Relaxed structures: TiTaRu2

In TiTaRu2, every Ta atom was replaced by Al or Nb. Each began in the structure of TiTaRu2, and the atoms and the lattice relaxed within its symmetry.

TiTaRu2 (Fm-3m), relaxed in PBEsol (VASP):
{"group": "Fm-3m", "cell": {"a": 6.189}, "sites": [["Ru", "8c", 0.25, 0.25, 0.25], ["Ta", "4a", 0, 0, 0], ["Ti", "4b", 0, 0, 0.5]]}
